Relaxed structures: HfZrO4

One point defect at a time was put into strained HfZrO4: O vacancy (next to 2 Zr); Zr interstitial. The perfect cell has 24 atoms. Its lattice was held, and the atoms relaxed.

HfZrO4 (P-4m2), under -1% of biaxial strain in the (001) plane, relaxed in PBEsol (VASP):
{"group": "P-4m2", "cell": {"a": 3.533, "c": 5.177}, "sites": [["Hf", "1c", 0.5, 0.5, 0.5], ["O", "2g", 0, 0.5, 0.2059], ["O", "2g", 0, 0.5, 0.7015], ["Zr", "1a", 0, 0, 0]]}

A neutral O vacancy (next to 2 Zr) in HfZrO4 (P-4m2), under -1% of biaxial strain in the (001) plane, 24-atom cell, relaxed in PBEsol (VASP):
23
Lattice="0 -7.067 0 7.067 0 0 -3.5335 -3.5335 5.1772" pbc="T T T"
Zr 0.016 -7.067 0.025
Zr 3.518 -7.067 0.025
O 0.013 -5.309 1.063
O 3.52 -5.309 1.063
O 0.013 -1.758 1.063
O 3.52 -1.758 1.063
O 1.767 -7.067 1.531
O 1.767 -3.533 1.544
O 5.3 -3.533 1.539
O 5.3 -7.067 1.614
Hf 1.767 -8.809 2.603
Hf 1.767 -5.325 2.603
Hf 5.3 -5.269 2.566
Hf 5.3 -1.798 2.566
O -0.03 -8.755 3.633
O 3.564 -8.755 3.633
O -0.03 -5.379 3.633
O 3.564 -5.379 3.633
O 1.767 -7.067 4.104
O -1.767 -3.533 4.1
O 1.767 -3.533 4.118
Zr -3.47 -7.067 5.145
Zr -0.063 -7.067 5.145

A neutral Zr interstitial in HfZrO4 (P-4m2), under -1% of biaxial strain in the (001) plane, 24-atom cell, relaxed in PBEsol (VASP):
{"group": "I-4m2", "cell": {"a": 7.067, "c": 10.354}, "sites": [["Hf", "2c", 0, 0.5, 0.25], ["Hf", "2d", 0, 0.5, 0.75], ["Hf", "4e", 0, 0, 0.2608], ["O", "8i", 0, 0.2441, 0.1351], ["O", "8i", 0, 0.2455, 0.6347], ["O", "8i", 0, 0.2569, 0.3787], ["O", "8i", 0, 0.2603, 0.8825], ["Zr", "2a", 0, 0, 0], ["Zr", "8g", 0.2364, 0.2364, 0.5]]}
